Relaxed structures: Ir3Pt

One point defect at a time was put into Ir3Pt: Ir vacancy (next to 12 Ir); Pt vacancy. The perfect cell has 48 atoms. Its lattice was held, and the atoms relaxed.

A neutral Ir vacancy (next to 12 Ir) in Ir3Pt (P4/mmm), 48-atom cell, relaxed in r2SCAN:
{"group": "Fmmm", "cell": {"a": 10.918, "b": 15.543, "c": 16.377}, "sites": [["Ir", "4b", 0, 0, 0.5], ["Ir", "8g", 0.2486, 0, 0], ["Ir", "8i", 0, 0, 0.1648], ["Ir", "8i", 0, 0, 0.333], ["Ir", "16n", 0.2486, 0, 0.1655], ["Ir", "32p", 0.1217, 0.1177, 0.0809], ["Ir", "32p", 0.1254, 0.121, 0.2497], ["Ir", "32p", 0.1255, 0.1216, 0.4171], ["Pt", "8e", 0.25, 0.25, 0], ["Pt", "8h", 0, 0.2481, 0], ["Pt", "16j", 0.25, 0.25, 0.1663], ["Pt", "16m", 0, 0.2493, 0.1667]]}

A neutral Ir vacancy (next to 12 Ir) in Ir3Pt (P4/mmm), 48-atom cell, relaxed in PBEsol:
{"group": "Fmmm", "cell": {"a": 10.878, "b": 15.466, "c": 16.318}, "sites": [["Ir", "4b", 0, 0, 0.5], ["Ir", "8g", 0.2487, 0, 0], ["Ir", "8i", 0, 0, 0.1649], ["Ir", "8i", 0, 0, 0.333], ["Ir", "16n", 0.2488, 0, 0.1657], ["Ir", "32p", 0.122, 0.1181, 0.0811], ["Ir", "32p", 0.1253, 0.1213, 0.2497], ["Ir", "32p", 0.1254, 0.1217, 0.417], ["Pt", "8e", 0.25, 0.25, 0], ["Pt", "8h", 0, 0.2482, 0], ["Pt", "16j", 0.25, 0.25, 0.1662], ["Pt", "16m", 0, 0.2494, 0.1667]]}

A neutral Pt vacancy in Ir3Pt (P4/mmm), 48-atom cell, relaxed in r2SCAN:
{"group": "Fmmm", "cell": {"a": 10.918, "b": 15.543, "c": 16.377}, "sites": [["Ir", "8e", 0.25, 0.25, 0], ["Ir", "8h", 0, 0.2499, 0], ["Ir", "16j", 0.25, 0.25, 0.1666], ["Ir", "16m", 0, 0.25, 0.333], ["Ir", "32p", 0.1229, 0.1282, 0.0821], ["Ir", "32p", 0.1249, 0.1289, 0.2492], ["Ir", "32p", 0.1261, 0.1286, 0.4172], ["Pt", "4b", 0, 0, 0.5], ["Pt", "8g", 0.2383, 0, 0], ["Pt", "8i", 0, 0, 0.161], ["Pt", "8i", 0, 0, 0.3339], ["Pt", "16n", 0.2489, 0, 0.166]]}

A neutral Pt vacancy in Ir3Pt (P4/mmm), 48-atom cell, relaxed in PBEsol:
{"group": "Fmmm", "cell": {"a": 10.878, "b": 15.466, "c": 16.318}, "sites": [["Ir", "8e", 0.25, 0.25, 0], ["Ir", "8h", 0, 0.2499, 0], ["Ir", "16j", 0.25, 0.25, 0.1665], ["Ir", "16m", 0, 0.2499, 0.3331], ["Ir", "32p", 0.123, 0.1279, 0.0821], ["Ir", "32p", 0.1249, 0.1287, 0.2493], ["Ir", "32p", 0.1261, 0.1283, 0.4171], ["Pt", "4b", 0, 0, 0.5], ["Pt", "8g", 0.2395, 0, 0], ["Pt", "8i", 0, 0, 0.1613], ["Pt", "8i", 0, 0, 0.3337], ["Pt", "16n", 0.249, 0, 0.166]]}
